Relaxed structures: Cs2PdF6

Hydrostatic pressure was applied to Cs2PdF6. The atoms and the lattice relaxed at each pressure.

Cs2PdF6 (P-3m1), relaxed in r2SCAN+D3(BJ)-ATM (our DFT code):
{"group": "P-3m1", "cell": {"a": 6.17, "c": 4.972}, "sites": [["Cs", "2d", "1/3", "2/3", 0.2954], ["F", "6i", 0.1498, 0.2995, 0.7859], ["Pd", "1a", 0, 0, 0]]}

Cs2PdF6 (P-3m1), relaxed in LDA (SIESTA):
{"group": "P-3m1", "cell": {"a": 5.94, "c": 4.697}, "sites": [["Cs", "2d", "1/3", "2/3", 0.289], ["F", "6i", 0.1554, 0.3108, 0.7768], ["Pd", "1a", 0, 0, 0]]}

Cs2PdF6 (P-3m1), at 5 GPa, relaxed in r2SCAN (our DFT code):
{"group": "P-3m1", "cell": {"a": 5.995, "c": 4.689}, "sites": [["Cs", "2d", "1/3", "2/3", 0.2911], ["F", "6i", 0.1535, 0.307, 0.7745], ["Pd", "1a", 0, 0, 0]]}

Cs2PdF6 (P-3m1), at 5 GPa, relaxed in PBEsol (our DFT code):
{"group": "P-3m1", "cell": {"a": 5.939, "c": 4.682}, "sites": [["Cs", "2d", "1/3", "2/3", 0.2918], ["F", "6i", 0.1551, 0.3103, 0.7751], ["Pd", "1a", 0, 0, 0]]}

Cs2PdF6 (P-3m1), at 5 GPa, relaxed in LDA (SIESTA):
{"group": "P-3m1", "cell": {"a": 5.818, "c": 4.496}, "sites": [["Cs", "2d", "1/3", "2/3", 0.2838], ["F", "6i", 0.1577, 0.3154, 0.767], ["Pd", "1a", 0, 0, 0]]}

Cs2PdF6 (P-3m1), at 10 GPa, relaxed in r2SCAN (our DFT code):
{"group": "P-3m1", "cell": {"a": 5.871, "c": 4.532}, "sites": [["Cs", "2d", "1/3", "2/3", 0.2849], ["F", "6i", 0.1558, 0.3117, 0.767], ["Pd", "1a", 0, 0, 0]]}

Cs2PdF6 (P-3m1), at 10 GPa, relaxed in PBEsol (our DFT code):
{"group": "P-3m1", "cell": {"a": 5.814, "c": 4.518}, "sites": [["Cs", "2d", "1/3", "2/3", 0.2859], ["F", "6i", 0.1576, 0.3152, 0.7673], ["Pd", "1a", 0, 0, 0]]}

Cs2PdF6 (P-3m1), at 10 GPa, relaxed in LDA (SIESTA):
{"group": "P-3m1", "cell": {"a": 5.721, "c": 4.388}, "sites": [["Cs", "2d", "1/3", "2/3", 0.2788], ["F", "6i", 0.1594, 0.3188, 0.7606], ["Pd", "1a", 0, 0, 0]]}

Cs2PdF6 (P-3m1), at 20 GPa, relaxed in r2SCAN (our DFT code):
{"group": "P-3m1", "cell": {"a": 5.696, "c": 4.357}, "sites": [["Cs", "2d", "1/3", "2/3", 0.2751], ["F", "6i", 0.1587, 0.3174, 0.7568], ["Pd", "1a", 0, 0, 0]]}

Cs2PdF6 (P-3m1), at 20 GPa, relaxed in PBEsol (our DFT code):
{"group": "P-3m1", "cell": {"a": 5.64, "c": 4.34}, "sites": [["Cs", "2d", "1/3", "2/3", 0.2758], ["F", "6i", 0.1605, 0.321, 0.7567], ["Pd", "1a", 0, 0, 0]]}

Cs2PdF6 (P-3m1), at 20 GPa, relaxed in r2SCAN+D3(BJ)-ATM (our DFT code):
{"group": "P-3m1", "cell": {"a": 5.686, "c": 4.349}, "sites": [["Cs", "2d", "1/3", "2/3", 0.2745], ["F", "6i", 0.1589, 0.3177, 0.7562], ["Pd", "1a", 0, 0, 0]]}

Cs2PdF6 (P-3m1), at 20 GPa, relaxed in LDA (SIESTA):
{"group": "P-3m1", "cell": {"a": 5.572, "c": 4.257}, "sites": [["Cs", "2d", "1/3", "2/3", 0.2704], ["F", "6i", 0.1617, 0.3235, 0.7513], ["Pd", "1a", 0, 0, 0]]}
